Mn2Fe4CoNi (Pmmm)

Mn2Fe4CoNi was built from MnFe2Co (Pmmm; itself made from Fe3Co by substitution) by making a 1 + 1 superlattice of Co and Ni (001) planes ({100} on the underlying tetragonal axes).

Method
Structure relaxed by PBE in the program Quantum ESPRESSO. Also run on that structure: MS2 (VASP). Relaxed separately: the machine-learned potential SevenNet-0.

Computing times, on virtual CPUs of a shared server
Method | k-points | One run
PBE (Quantum ESPRESSO) | 14×10×5 | 7.2 min on 16 CPUs
MS2 (VASP) | 14×10×5 | not given
SevenNet-0 | n/a | under 1 s on 1 CPU
One run is the wall time to compute the 8-atom cell from scratch, at fixed geometry with those k-points, plus any analysis of its bands, orbitals and charges, which differs between methods.

The density of states is a broadened average over interpolated bands, and can be 20% or more from the value at the Fermi level itself. The formation energy's elemental references include antiferromagnetic fcc Mn. Bulk Mn2Fe4CoNi (1 + 1 superlattice) was computed with parallel spins. At its relaxed geometry under PBE, one antiparallel start ends about 195 meV per magnetic atom higher, and no other order was tried.

Structure
data_Mn2Fe4CoNi
_symmetry_space_group_name_H-M 'Pmmm'
_symmetry_Int_Tables_number 47
_cell_length_a 2.838
_cell_length_b 4.039
_cell_length_c 8.116
_cell_angle_alpha 90
_cell_angle_beta 90
_cell_angle_gamma 90
loop_
_atom_site_label
_atom_site_fract_x
_atom_site_fract_y
_atom_site_fract_z
Mn1 0.5 0.5 0
Mn2 0.5 0.5 0.5
Fe1 0 0.5 0.2517
Fe2 0.5 0 0.2535
Ni1 0 0 0
Co1 0 0 0.5

Properties
Property | PBE | SevenNet-0 | MS2
Formation energy (eV/atom) | 0.043 | −0.010 | n/a
Spin moment per atom (μB) | 2.15 | n/a | 2.13
Volume per atom (Å³) | 11.63 | 11.71 | n/a
Bulk modulus (GPa) | n/a | 164 | n/a
Density of states within 0.4 eV of E_F (states/eV per atom) | 1.02 | n/a | 0.65

It has no band gap in PBE, and the states at the Fermi level are mainly Fe d and Mn d. Local-orbital LDA in the program CP2K disagrees on the volume per atom, giving 10.76 Å³.

Stability
At 0 K, SevenNet-0 finds no imaginary vibration in a supercell of 64 atoms. In PBE it is unstable against its elements.